ZrTi5AlP2 (Amm2)

This crystal was derived from Zr6AlAs2 (P-62m) by replacing 83.3% of the Zr by Hf in an ordered pattern, then replacing Hf by Ti, then replacing As by P.

How was it computed?
We optimised the atoms and lattice with plane-wave r2SCAN in our DFT code, keeping the symmetry. For comparison we relaxed it with the hybrid HSE06 (our DFT code) and PBEsol (our DFT code).

Computing times, on virtual CPUs of a shared AMD EPYC server
Method | k-points | One run
r2SCAN (our DFT code) | 6×6×9 | 91 s on 1 CPU
r2SCAN (GPAW) | 6×6×9 | not given
PBEsol (our DFT code) | 6×6×9 | 60 s on 1 CPU
r2SCAN-L (VASP) | 6×6×9 | not given
r2SCAN+SOC (our DFT code) | 6×6×9 | 2.2 min on 2 CPUs
HSE06 (our DFT code) | 6×6×9 | 82 s on 6 CPUs
PBEsol+DMFT (w2dynamics) | 10×6×6 | not given
One run is the wall time to compute the 9-atom cell from scratch, at fixed geometry with those k-points, plus any analysis of its bands, orbitals and charges, which differs between methods. DMFT's k-points and times are for primitive cells, which can have fewer atoms, and one run covers its bands and all the iterations of its loop.

The formation energy's elemental references include orthorhombic P. HSE06 tends to make a metal's bands too wide and its moments too large, so a GGA is often nearer to measurement. The density of states is a broadened average over interpolated bands, and can be 20% or more from the value at the Fermi level itself.

What does the calculation predict?
Property | Method and value
Formation energy (eV/atom) | r2SCAN gives −0.755, HSE06 gives −0.776, PBEsol gives −0.731
Volume per atom (Å³) | r2SCAN gives 16.32, HSE06 gives 16.12, PBEsol gives 15.88
Density of states at E_F (states/eV per atom) | r2SCAN gives 0.43, HSE06 gives 0.29, PBEsol gives 0.49

It has no band gap in r2SCAN, and the states at the Fermi level are mainly Ti d. It has none in HSE06 either. Dynamical mean-field theory (PBEsol+DMFT in w2dynamics; U = 3.7 eV and J = 0.57 eV on Ti d; a static U of 2 eV on P p) describes the paramagnet at 600 K. Such results depend on U and J, and some true Mott insulators stay metals. The paramagnet is a Fermi liquid. It has a mass enhancement of 1.2 and no large unscreened d moment.

What is known of its stability?
At 0 K, the machine-learned potential PET-OMAD-S finds no imaginary vibration in a supercell of 72 atoms.

Where are the atoms?
{"space_group": "Amm2 (No. 38)", "abc_angstrom": [3.602, 11.81, 6.908], "angles": [90, 90, 90], "sites": [["Al", "2a", 0, 0, 0.0157], ["P", "4e", 0.5, 0.1708, 0.4931], ["Ti", "2a", 0, 0, 0.4082], ["Ti", "4d", 0, 0.2907, 0.2922], ["Zr", "2b", 0.5, 0, 0.7371], ["Ti", "4e", 0.5, 0.1325, 0.1342]]}